Relaxed structures: WMoO6

Hydrostatic pressure was applied to WMoO6. The atoms and the lattice relaxed at each pressure.

WMoO6 (P4/nmm), at 2.5 GPa, relaxed in r2SCAN (VASP):
{"group": "P4/nmm", "origin": 2, "cell": {"a": 5.278, "c": 7.941}, "sites": [["Mo", "2c", 0.25, 0.25, 0.7883], ["O", "2c", 0.25, 0.25, 0.005], ["O", "2c", 0.25, 0.25, 0.5062], ["O", "8j", 0.0006, 0.0006, 0.7517], ["W", "2c", 0.25, 0.25, 0.2869]]}

WMoO6 (P4/nmm), at 2.5 GPa, relaxed in PBE (VASP):
{"group": "P4/nmm", "origin": 2, "cell": {"a": 5.315, "c": 8.008}, "sites": [["Mo", "2c", 0.25, 0.25, 0.7876], ["O", "2c", 0.25, 0.25, 0.0036], ["O", "2c", 0.25, 0.25, 0.5047], ["O", "8j", 0.0006, 0.0006, 0.7518], ["W", "2c", 0.25, 0.25, 0.2859]]}

WMoO6 (P4/nmm), at 5 GPa, relaxed in r2SCAN (VASP):
{"group": "P4/nmm", "origin": 2, "cell": {"a": 5.262, "c": 7.869}, "sites": [["Mo", "2c", 0.25, 0.25, 0.7882], ["O", "2c", 0.25, 0.25, 0.007], ["O", "2c", 0.25, 0.25, 0.5082], ["O", "8j", 0.0006, 0.0006, 0.7517], ["W", "2c", 0.25, 0.25, 0.2868]]}

WMoO6 (P4/nmm), at 5 GPa, relaxed in PBE (VASP):
{"group": "P4/nmm", "origin": 2, "cell": {"a": 5.298, "c": 7.92}, "sites": [["Mo", "2c", 0.25, 0.25, 0.7872], ["O", "2c", 0.25, 0.25, 0.0059], ["O", "2c", 0.25, 0.25, 0.507], ["O", "8j", 0.0007, 0.0007, 0.7517], ["W", "2c", 0.25, 0.25, 0.2856]]}

WMoO6 (P4/nmm), at 10 GPa, relaxed in r2SCAN (VASP):
{"group": "P4/nmm", "origin": 2, "cell": {"a": 5.23, "c": 7.767}, "sites": [["Mo", "2c", 0.25, 0.25, 0.7887], ["O", "2c", 0.25, 0.25, 0.0102], ["O", "2c", 0.25, 0.25, 0.5115], ["O", "8j", 0.0007, 0.0007, 0.7516], ["W", "2c", 0.25, 0.25, 0.2873]]}

WMoO6 (P4/nmm), at 10 GPa, relaxed in PBE (VASP):
{"group": "P4/nmm", "origin": 2, "cell": {"a": 5.264, "c": 7.803}, "sites": [["Mo", "2c", 0.25, 0.25, 0.7874], ["O", "2c", 0.25, 0.25, 0.0094], ["O", "2c", 0.25, 0.25, 0.5107], ["O", "8j", 0.0008, 0.0008, 0.7516], ["W", "2c", 0.25, 0.25, 0.286]]}
